Relaxed structures: CoNi2Si6

One point defect at a time was put into CoNi2Si6: Ni vacancy; Co-on-Ni antisite. The perfect cell has 36 atoms. Its lattice was held, and the atoms relaxed.

A neutral Co-on-Ni antisite in CoNi2Si6 (Immm), 36-atom cell, relaxed in PBEsol (VASP):
{"group": "Fmm2", "cell": {"a": 7.559, "b": 10.7, "c": 22.631}, "sites": [["Co", "4a", 0, 0, 0.2504], ["Co", "4a", 0, 0, 0.7491], ["Co", "4a", 0, 0, 0.9163], ["Co", "8b", 0.25, 0.25, 0.0004], ["Ni", "4a", 0, 0, 0.0843], ["Ni", "4a", 0, 0, 0.4165], ["Ni", "4a", 0, 0, 0.5832], ["Ni", "8b", 0.25, 0.25, 0.1664], ["Ni", "8b", 0.25, 0.25, 0.3333], ["Si", "8c", 0, 0.1225, 0.8332], ["Si", "8c", 0, 0.1244, 0.1679], ["Si", "8c", 0, 0.1245, 0.6671], ["Si", "8c", 0, 0.1248, 0.3332], ["Si", "8c", 0, 0.1251, 0.9991], ["Si", "8c", 0, 0.1272, 0.4994], ["Si", "16e", 0.2473, 0.1249, 0.9175], ["Si", "16e", 0.2495, 0.1233, 0.7503], ["Si", "16e", 0.2495, 0.1255, 0.0823]]}
